Relaxed structures: Nb3Mo5CN7

One point defect at a time was put into Nb3Mo5CN7: Nb-on-Mo antisite (site 1 of 5); Nb-on-Mo antisite (site 2 of 5). The perfect cell has 32 atoms. Its lattice was held, and the atoms relaxed.

A neutral Nb-on-Mo antisite (site 1 of 5) in Nb3Mo5CN7 (Pm), 32-atom cell, relaxed in r2SCAN:
32
Lattice="4.9907 -2.8903 -0.0004 -4.9907 -2.8903 0.0004 0.0009 2.8903 -11.4719" pbc="T T T"
Nb 2.472 -1.444 -11.458
Mo -4.956 0 -11.465
Mo 0.032 0 -11.462
Nb 2.472 1.444 -11.458
N -0.829 -1.438 -9.986
C -3.316 0 -9.979
C 1.66 0 -9.957
N -0.829 1.438 -9.986
Nb -0.006 -2.89 -8.613
Mo -2.497 -1.446 -8.606
Mo 2.494 -1.444 -8.606
Mo 0.002 0 -8.614
N 1.663 -2.89 -7.219
N 4.167 -1.451 -7.221
N -0.824 -1.439 -7.22
N 1.656 0 -7.246
Nb 0.017 -2.89 -5.729
Mo -2.509 -1.452 -5.747
Mo 2.481 -1.438 -5.747
Nb 0.025 0 -5.738
N -1.663 -2.89 -4.264
N -1.666 0 -4.276
N -4.171 -1.447 -4.229
N 0.82 -1.444 -4.23
Mo -0.002 -2.89 -2.859
Nb -2.497 -1.445 -2.878
Nb 2.493 -1.446 -2.878
Mo -0.003 0 -2.861
N 0.827 -4.335 -1.484
N -1.657 -2.89 -1.496
N 3.335 -2.89 -1.5
N 0.827 -1.445 -1.484

A neutral Nb-on-Mo antisite (site 1 of 5) in Nb3Mo5CN7 (Pm), 32-atom cell, relaxed in PBEsol:
32
Lattice="4.9625 -2.872 0.0003 -4.9625 -2.872 -0.0003 -0.0007 2.872 -11.3914" pbc="T T T"
Nb -2.486 -1.436 -11.381
Nb 2.477 -1.436 -11.381
Mo -4.946 0 -11.385
Mo 0.011 0 -11.381
N -0.823 -1.428 -9.919
C -3.301 0 -9.917
C 1.645 0 -9.895
N -0.823 1.428 -9.919
Nb -0.007 -2.872 -8.548
Mo -2.484 -1.436 -8.543
Mo 2.478 -1.436 -8.543
Mo -0.001 0 -8.548
N 1.656 -2.872 -7.162
N -0.826 -1.43 -7.165
N 4.136 -1.442 -7.165
N 1.649 0 -7.182
Nb 0.003 -2.872 -5.69
Mo -2.483 -1.437 -5.705
Mo 2.479 -1.435 -5.705
Nb 0.008 0 -5.697
N -1.658 -2.872 -4.242
N -4.146 -1.437 -4.212
N 0.817 -1.435 -4.211
N -1.659 0 -4.248
Nb -2.484 -1.436 -2.857
Nb 2.479 -1.436 -2.857
Mo -0.002 -2.872 -2.842
Mo -0.003 0 -2.844
N 0.819 -4.308 -1.465
N -1.642 -2.872 -1.485
N 3.322 -2.872 -1.487
N 0.819 -1.436 -1.465

A neutral Nb-on-Mo antisite (site 2 of 5) in Nb3Mo5CN7 (Pm), 32-atom cell, relaxed in r2SCAN:
32
Lattice="4.9907 -2.8903 -0.0004 -4.9907 -2.8903 0.0004 0.0009 2.8903 -11.4719" pbc="T T T"
Nb 2.483 -1.446 -11.459
Mo -4.962 0 -11.456
Mo 0.02 0 -11.453
Nb 2.483 1.446 -11.459
N -0.829 -1.446 -9.958
C -3.332 0 -9.954
C 1.659 0 -9.953
N -0.829 1.446 -9.958
Mo 0.004 -2.89 -8.616
Mo -2.497 -1.445 -8.603
Mo 2.494 -1.445 -8.604
Mo 0.005 0 -8.615
N -0.815 -1.444 -7.252
N 4.176 -1.446 -7.253
N 1.658 -2.89 -7.248
N 1.656 0 -7.245
Nb -0.002 -2.89 -5.745
Mo -2.486 -1.451 -5.747
Mo 2.505 -1.439 -5.748
Nb -0.01 0 -5.738
N -1.667 -2.89 -4.292
N -4.165 -1.449 -4.26
N 0.825 -1.442 -4.26
N -1.666 0 -4.277
Nb 0.002 -2.89 -2.858
Nb -2.499 -1.441 -2.876
Nb 2.492 -1.449 -2.876
Mo -0.003 0 -2.863
N 0.827 -4.341 -1.457
N -1.666 -2.89 -1.47
N 3.332 -2.89 -1.489
N 0.827 -1.439 -1.457

A neutral Nb-on-Mo antisite (site 2 of 5) in Nb3Mo5CN7 (Pm), 32-atom cell, relaxed in PBEsol:
32
Lattice="4.9625 -2.872 0.0003 -4.9625 -2.872 -0.0003 -0.0007 2.872 -11.3914" pbc="T T T"
Nb -2.481 -1.436 -11.379
Nb 2.482 -1.436 -11.379
Mo -4.95 0 -11.374
Mo 0.006 0 -11.372
N -0.823 -1.437 -9.896
C -3.319 0 -9.893
C 1.644 0 -9.89
N -0.823 1.437 -9.896
Mo 0.001 -2.872 -8.551
Mo 0.001 0 -8.55
Mo -2.483 -1.436 -8.541
Mo 2.479 -1.436 -8.541
N 1.652 -2.872 -7.187
N -0.818 -1.435 -7.19
N 4.145 -1.437 -7.19
N 1.649 0 -7.184
Nb 0.001 -2.872 -5.706
Mo -2.479 -1.441 -5.708
Mo 2.484 -1.431 -5.708
Nb -0.004 0 -5.7
N -1.662 -2.872 -4.268
N -1.659 0 -4.254
N -4.139 -1.44 -4.236
N 0.823 -1.432 -4.236
Nb -2.484 -1.434 -2.855
Nb 2.478 -1.438 -2.855
Nb 0.001 -2.872 -2.841
Mo -0.002 0 -2.845
N -1.653 -2.872 -1.459
N 3.319 -2.872 -1.477
N 0.819 -4.315 -1.441
N 0.819 -1.429 -1.441
